Trigonal In4GaAs5 from first principles

The starting structure is that of InAs (Fm-3m), with 1/5 of the In replaced by Ga in one ordered arrangement.

Method
The geometry is from r2SCAN (VASP, 520 eV cutoff) under symmetry constraints. Values from PBEsol (VASP) and the machine-learned potential MACE-MPA-0 follow a separate relaxation.

Computing times, on virtual CPUs of a shared Intel Xeon server
Method | k-points | One run
r2SCAN (VASP) | 9×9×9 | 2.8 min on 12 CPUs
PBEsol (VASP) | 9×9×9 | 3 min on 6 CPUs
MGGAC (VASP) | 9×9×9 | 5.7 min on 4 CPUs
HSE06 (VASP) | 5×5×5 | 83 min on 16 CPUs
MACE-MPA-0 | n/a | under 1 s on 1 CPU
One run is the wall time to compute the 10-atom cell from scratch, at fixed geometry with those k-points, plus any analysis of its bands, orbitals and charges, which differs between methods.

A machine-learned potential finds that this structure, once disturbed, distorts and gains at least 53 meV per atom. The density of states is a broadened average over interpolated bands, and can be 20% or more from the value at the Fermi level itself.

Structure
The crystal is trigonal, R-3m (No. 166, hexagonal axes), with a = 3.961 Å, c = 48.914 Å. Its sites are Ga 3b (0, 0, 1/2); As 6c (0, 0, 0.4015), 6c (0, 0, 0.1961), 3a (0, 0, 0); In 6c (0, 0, 0.1021), 6c (0, 0, 0.2993).

Properties
Property | r2SCAN | PBEsol | MACE-MPA-0
Formation energy (eV/atom) | −0.125 | −0.053 | −0.043
Volume per atom (Å³) | 22.16 | 21.80 | 22.52
Bulk modulus (GPa) | n/a | n/a | 65
Density of states at E_F (states/eV per atom) | 0.49 | 0.53 | n/a

It has no band gap in r2SCAN, and the states at the Fermi level are mainly As p. With 12×12×12 k-points in place of 9×9×9, r2SCAN gives a density of states at E_F of 0.54 states/eV per atom. The tight-binding model GFN1-xTB has no result, as it failed a test of convergence.

Stability
At 0 K, MACE-MPA-0 finds no imaginary vibration in a supercell of 40 atoms.